Relaxed structures: C4H6AuF6N2P

A uniaxial stress strained C4H6AuF6N2P along [110]. Positive strain is tensile. The atoms and the rest of the lattice relaxed, so that the only stress is the imposed one.

C4H6AuF6N2P (Pa-3), +2% uniaxial strain along [110], relaxed in rVV10:
{"group": "P2_1/c", "cell": {"a": 9.804, "b": 9.615, "c": 9.826, "beta": 91.11}, "sites": [["Au", "2b", 0.5, 0, 0], ["Au", "2c", 0, 0, 0.5], ["C", "4e", 0.1191, 0.1173, 0.6178], ["C", "4e", 0.232, 0.7295, 0.2678], ["C", "4e", 0.2732, 0.2276, 0.27], ["C", "4e", 0.3831, 0.6167, 0.6166], ["F", "4e", 0.0313, 0.035, 0.1618], ["F", "4e", 0.0458, 0.6628, 0.526], ["F", "4e", 0.1588, 0.0401, 0.9641], ["F", "4e", 0.3388, 0.5313, 0.9606], ["F", "4e", 0.4619, 0.1632, 0.5337], ["F", "4e", 0.4713, 0.5418, 0.1595], ["H", "4e", 0.135, 0.7101, 0.2139], ["H", "4e", 0.214, 0.7159, 0.8637], ["H", "4e", 0.2219, 0.1276, 0.2846], ["H", "4e", 0.2852, 0.6312, 0.2877], ["H", "4e", 0.2902, 0.2209, 0.8684], ["H", "4e", 0.3706, 0.2119, 0.2193], ["N", "4e", 0.1885, 0.1864, 0.6864], ["N", "4e", 0.3152, 0.6855, 0.6846], ["P", "2a", 0, 0, 0], ["P", "2d", 0.5, 0, 0.5]]}

C4H6AuF6N2P (Pa-3), +2% uniaxial strain along [110], relaxed in r2SCAN+D3(BJ):
{"group": "P2_1/c", "cell": {"a": 9.736, "b": 9.593, "c": 9.759, "beta": 91.19}, "sites": [["Au", "2b", 0.5, 0, 0], ["Au", "2c", 0, 0, 0.5], ["C", "4e", 0.1189, 0.117, 0.6165], ["C", "4e", 0.232, 0.7323, 0.2671], ["C", "4e", 0.273, 0.2273, 0.2675], ["C", "4e", 0.3836, 0.616, 0.6157], ["F", "4e", 0.0309, 0.0303, 0.1608], ["F", "4e", 0.0463, 0.6605, 0.5215], ["F", "4e", 0.1567, 0.0415, 0.9656], ["F", "4e", 0.3401, 0.5272, 0.9605], ["F", "4e", 0.4657, 0.1614, 0.5329], ["F", "4e", 0.4705, 0.5402, 0.1576], ["H", "4e", 0.1284, 0.7303, 0.2229], ["H", "4e", 0.231, 0.7226, 0.8692], ["H", "4e", 0.2314, 0.1222, 0.2651], ["H", "4e", 0.2741, 0.2329, 0.8718], ["H", "4e", 0.2745, 0.6275, 0.2712], ["H", "4e", 0.3762, 0.2281, 0.227], ["N", "4e", 0.1884, 0.1862, 0.6846], ["N", "4e", 0.3157, 0.6843, 0.6836], ["P", "2a", 0, 0, 0], ["P", "2d", 0.5, 0, 0.5]]}

C4H6AuF6N2P (Pa-3), +2% uniaxial strain along [110], other dimensions held, relaxed in rVV10:
{"group": "P2_1/c", "cell": {"a": 9.813, "b": 9.715, "c": 9.813, "beta": 91.13}, "sites": [["Au", "2b", 0.5, 0, 0], ["Au", "2c", 0, 0, 0.5], ["C", "4e", 0.1188, 0.1174, 0.617], ["C", "4e", 0.2325, 0.7309, 0.2671], ["C", "4e", 0.2728, 0.2284, 0.269], ["C", "4e", 0.3835, 0.6167, 0.616], ["F", "4e", 0.0323, 0.034, 0.162], ["F", "4e", 0.0453, 0.6614, 0.5252], ["F", "4e", 0.1586, 0.0393, 0.9634], ["F", "4e", 0.3389, 0.5297, 0.9594], ["F", "4e", 0.463, 0.1618, 0.5336], ["F", "4e", 0.4701, 0.5413, 0.1595], ["H", "4e", 0.1348, 0.7134, 0.2139], ["H", "4e", 0.2162, 0.7158, 0.8638], ["H", "4e", 0.2221, 0.1289, 0.2822], ["H", "4e", 0.2847, 0.6327, 0.2855], ["H", "4e", 0.2886, 0.2214, 0.868], ["H", "4e", 0.3705, 0.2141, 0.2188], ["N", "4e", 0.188, 0.1863, 0.6854], ["N", "4e", 0.3158, 0.6851, 0.6838], ["P", "2a", 0, 0, 0], ["P", "2d", 0.5, 0, 0.5]]}

C4H6AuF6N2P (Pa-3), +2% uniaxial strain along [110], other dimensions held, relaxed in r2SCAN+D3(BJ):
{"group": "P2_1/c", "cell": {"a": 9.752, "b": 9.655, "c": 9.752, "beta": 91.13}, "sites": [["Au", "2b", 0.5, 0, 0], ["Au", "2c", 0, 0, 0.5], ["C", "4e", 0.118, 0.1168, 0.6168], ["C", "4e", 0.2333, 0.732, 0.2666], ["C", "4e", 0.2716, 0.2294, 0.2689], ["C", "4e", 0.3841, 0.616, 0.6155], ["F", "4e", 0.0317, 0.0329, 0.1602], ["F", "4e", 0.0434, 0.6599, 0.5246], ["F", "4e", 0.157, 0.0376, 0.9644], ["F", "4e", 0.3404, 0.5282, 0.9611], ["F", "4e", 0.4647, 0.16, 0.5337], ["F", "4e", 0.4715, 0.541, 0.1577], ["H", "4e", 0.1338, 0.719, 0.216], ["H", "4e", 0.2215, 0.7171, 0.8651], ["H", "4e", 0.2237, 0.1283, 0.2779], ["H", "4e", 0.2829, 0.632, 0.2806], ["H", "4e", 0.283, 0.223, 0.8694], ["H", "4e", 0.3711, 0.2195, 0.2216], ["N", "4e", 0.1871, 0.1856, 0.6852], ["N", "4e", 0.3164, 0.6843, 0.6833], ["P", "2a", 0, 0, 0], ["P", "2d", 0.5, 0, 0.5]]}
